Relaxed structures: TiTaSi4

One point defect at a time was put into TiTaSi4: Si vacancy (site 4 of 4); Ti vacancy. The perfect cell has 24 atoms. Its lattice was held, and the atoms relaxed.

TiTaSi4 (P21/m), relaxed in r2SCAN (VASP):
{"group": "P2_1/m", "cell": {"a": 7.077, "b": 3.577, "c": 7.101, "beta": 104.4}, "sites": [["Si", "2e", 0.0243, 0.25, 0.1159], ["Si", "2e", 0.1235, 0.75, 0.5035], ["Si", "2e", 0.3727, 0.25, 0.502], ["Si", "2e", 0.4661, 0.75, 0.8843], ["Ta", "2e", 0.3028, 0.75, 0.2119], ["Ti", "2e", 0.1968, 0.25, 0.7883]]}

A neutral Si vacancy (site 4 of 4) in TiTaSi4 (P21/m), 24-atom cell, relaxed in r2SCAN (VASP):
23
Lattice="0 7.1545 0 1.7866 -3.5772 -6.8481 -7.1012 3.5772 -0.0274" pbc="T T T"
Si -4.463 2.672 -6.682
Si -4.463 6.271 -6.682
Si -1.964 4.472 -6.012
Ti -0.008 -0.943 -5.505
Ti -0.008 2.731 -5.505
Ta -4.378 4.472 -4.79
Ta -4.428 0.894 -4.748
Si -2.402 2.578 -4.379
Si -2.402 6.365 -4.379
Si 0.037 0.894 -3.737
Si 0.145 4.472 -3.646
Si -5.49 2.71 -3.23
Si -5.49 6.233 -3.23
Si -2.886 4.472 -2.61
Si -2.925 0.894 -2.5
Ta -0.939 2.686 -2.064
Ta -0.939 6.257 -2.064
Ti -5.288 4.472 -1.435
Ti -5.265 8.049 -1.384
Si -3.364 2.775 -0.796
Si -3.364 6.168 -0.796
Si -0.716 0.894 -0.177
Si -0.816 4.472 -0.136

A neutral Si vacancy (site 4 of 4) in TiTaSi4 (P21/m), 24-atom cell, relaxed in PBE (GPAW):
23
Lattice="0 7.1935 0 1.7999 -3.5968 -6.8992 -7.1312 3.5968 -0.0216" pbc="T T T"
Si -4.463 2.686 -6.727
Si -4.463 6.306 -6.727
Si -1.965 4.496 -6.055
Ti -0.004 -0.945 -5.545
Ti -0.004 2.744 -5.545
Ta -4.448 0.899 -4.782
Ta -4.395 4.496 -4.825
Si -2.403 2.578 -4.417
Si -2.403 6.414 -4.417
Si 0.03 0.899 -3.766
Si 0.134 4.496 -3.679
Si -5.495 2.724 -3.242
Si -5.495 6.268 -3.242
Si -2.893 4.496 -2.641
Si -2.939 0.899 -2.504
Ta -0.941 2.701 -2.078
Ta -0.941 6.291 -2.078
Ti -5.309 4.496 -1.439
Ti -5.286 8.093 -1.389
Si -3.379 2.809 -0.787
Si -3.379 6.183 -0.787
Si -0.735 0.899 -0.179
Si -0.835 4.496 -0.14

A neutral Ti vacancy in TiTaSi4 (P21/m), 24-atom cell, relaxed in r2SCAN (VASP):
23
Lattice="0 7.1545 0 1.7866 -3.5772 -6.8481 -7.1012 3.5772 -0.0274" pbc="T T T"
Si -4.444 2.762 -6.778
Si -4.444 6.181 -6.778
Si -1.956 0.894 -6.028
Si -2.031 4.472 -6.039
Ti -0.094 -0.905 -5.524
Ti -0.094 2.694 -5.524
Ta -4.392 0.894 -4.807
Ta -4.395 4.472 -4.793
Si -2.429 2.68 -4.316
Si -2.429 6.263 -4.316
Si 0.196 0.894 -3.669
Si 0.144 4.472 -3.626
Si -5.411 2.609 -3.108
Si -5.411 6.334 -3.108
Si -2.955 0.894 -2.561
Si -2.883 4.472 -2.552
Ta -0.95 2.644 -2.079
Ta -0.95 6.299 -2.079
Ti -5.251 4.472 -1.375
Si -3.447 2.631 -0.878
Si -3.447 6.312 -0.878
Si -0.76 4.472 -0.189
Si -0.701 0.894 -0.134

A neutral Ti vacancy in TiTaSi4 (P21/m), 24-atom cell, relaxed in PBE (GPAW):
23
Lattice="0 7.1935 0 1.7999 -3.5968 -6.8992 -7.1312 3.5968 -0.0216" pbc="T T T"
Si -4.434 2.785 -6.826
Si -4.434 6.207 -6.826
Si -1.959 0.899 -6.07
Si -2.037 4.496 -6.078
Ti -0.092 -0.912 -5.565
Ti -0.092 2.71 -5.565
Ta -4.412 0.899 -4.844
Ta -4.417 4.496 -4.821
Si -2.437 2.695 -4.344
Si -2.437 6.297 -4.344
Si 0.19 0.899 -3.702
Si 0.132 4.496 -3.659
Si -5.416 2.615 -3.114
Si -5.416 6.377 -3.114
Si -2.97 0.899 -2.579
Si -2.894 4.496 -2.569
Ta -0.951 2.656 -2.092
Ta -0.951 6.336 -2.092
Ti -5.273 4.496 -1.382
Si -3.461 2.645 -0.882
Si -3.461 6.347 -0.882
Si -0.777 4.496 -0.191
Si -0.711 0.899 -0.135
